Crystal record: CuSbS2 (P4mm)

CuSbS2 was built from CuBiO2 (P4mm; itself made from SnO by substitution) by replacing Bi by Sb, then replacing O by S.

PBE+D3(BJ): plane-wave DFT (Quantum ESPRESSO), gave the structure
PBEsol+D3(BJ): plane-wave DFT (GPAW), relaxed for itself

Computing times, on virtual CPUs of a shared server
Method | k-points | One run
PBE+D3(BJ) (Quantum ESPRESSO) | 9×9×9 | 1.9 min on 2 CPUs
PBEsol+D3(BJ) (GPAW) | 9×9×9 | not given
revTPSS (VASP) | 9×9×9 | not given
One run is the wall time to compute the 4-atom cell from scratch, at fixed geometry with those k-points, plus any analysis of its bands, orbitals and charges, which differs between methods.

The cell's proportions changed by 27% as it relaxed. The density of states is a broadened average over interpolated bands, and can be 20% or more from the value at the Fermi level itself. The formation energy's elemental references include the S8 molecule. The Fermi velocity is from interpolated bands, which at times puts it 10 to 20% too low.

{"space_group": "P4mm (No. 99)", "abc_angstrom": [4.655, 4.655, 3.662], "angles": [90, 90, 90], "sites": [["S", "2c", 0, 0.5, 0.0739], ["Cu", "1a", 0, 0, 0.1238], ["Sb", "1b", 0.5, 0.5, 0.7284]]}

Formation energy (eV/atom): PBE+D3(BJ) gives −0.162, PBEsol+D3(BJ) gives −0.210
Volume per atom (Å³): PBE+D3(BJ) gives 19.84, PBEsol+D3(BJ) gives 18.60
Density of states at E_F (states/eV per atom): PBE+D3(BJ) gives 0.23, PBEsol+D3(BJ) gives 0.24
Mean Fermi velocity (10⁵ m/s): PBE+D3(BJ) gives 8.6, PBEsol+D3(BJ) gives 8.7

It has no band gap in PBE+D3(BJ).

A sample of this composition has been made, with a cell that fits Pnma (Esperto et al., 2022).